Relaxed structures: Pt3Zn

In Pt3Zn, every Pt atom was replaced by Al, Ga or Ag. Each began in the structure of Pt3Zn, and the atoms and the lattice relaxed within its symmetry.

Al3Zn (Pm-3m), relaxed in PBEsol (VASP):
{"group": "Pm-3m", "cell": {"a": 3.982}, "sites": [["Al", "3c", 0, 0.5, 0.5], ["Zn", "1a", 0, 0, 0]]}

Ga3Zn (Pm-3m), unstable to distortion according to a learned potential, relaxed in PBEsol (VASP):
{"group": "Pm-3m", "cell": {"a": 4.06}, "sites": [["Ga", "3c", 0, 0.5, 0.5], ["Zn", "1a", 0, 0, 0]]}

Ag3Zn (Pm-3m), held on the lattice of Pt3Zn, relaxed in PBEsol (VASP):
{"group": "Pm-3m", "cell": {"a": 3.875}, "sites": [["Ag", "3c", 0, 0.5, 0.5], ["Zn", "1a", 0, 0, 0]]}
